Relaxed structures: Na2ZrSe3

In Na2ZrSe3, a fraction x of the Na atoms was replaced by Li. Every composition used one cell of 12 atoms with 4 of these sites, and the atoms and the lattice relaxed.

Na3LiZr2Se6 (C2/m), relaxed in PBEsol:
{"group": "C2/m", "cell": {"a": 6.901, "b": 11.84, "c": 6.999, "beta": 108.23}, "sites": [["Li", "2a", 0, 0, 0], ["Na", "2d", 0, 0.5, 0.5], ["Na", "4g", 0, 0.3437, 0], ["Se", "4i", 0.204, 0, 0.737], ["Se", "8j", 0.245, 0.177, 0.2696], ["Zr", "4h", 0, 0.1699, 0.5]]}

NaLiZrSe3 (C2/m), relaxed in PBEsol:
{"group": "C2/m", "cell": {"a": 6.8, "b": 11.549, "c": 7.005, "beta": 108.27}, "sites": [["Li", "2a", 0, 0, 0], ["Li", "2d", 0, 0.5, 0.5], ["Na", "4g", 0, 0.3365, 0], ["Se", "4i", 0.2175, 0, 0.7356], ["Se", "8j", 0.2465, 0.3326, 0.7248], ["Zr", "4h", 0, 0.1691, 0.5]]}

NaLi3Zr2Se6 (C2), relaxed in PBEsol:
{"group": "C2", "cell": {"a": 6.719, "b": 11.514, "c": 6.84, "beta": 108.87}, "sites": [["Li", "2a", 0, 0.3316, 0], ["Li", "2a", 0, 0.9978, 0], ["Li", "2b", 0, 0.5009, 0.5], ["Na", "2a", 0, 0.6636, 0], ["Se", "4c", 0.2285, 0.9977, 0.7404], ["Se", "4c", 0.2445, 0.3338, 0.7325], ["Se", "4c", 0.2448, 0.1714, 0.263], ["Zr", "2b", 0, 0.1682, 0.5], ["Zr", "2b", 0, 0.8319, 0.5]]}

Li2ZrSe3 (C2/m), relaxed in PBEsol:
{"group": "C2/m", "cell": {"a": 6.619, "b": 11.464, "c": 6.661, "beta": 109.41}, "sites": [["Li", "2a", 0, 0, 0], ["Li", "2d", 0, 0.5, 0.5], ["Li", "4g", 0, 0.3317, 0], ["Se", "4i", 0.2409, 0, 0.7476], ["Se", "8j", 0.2478, 0.1704, 0.2548], ["Zr", "4h", 0, 0.1668, 0.5]]}
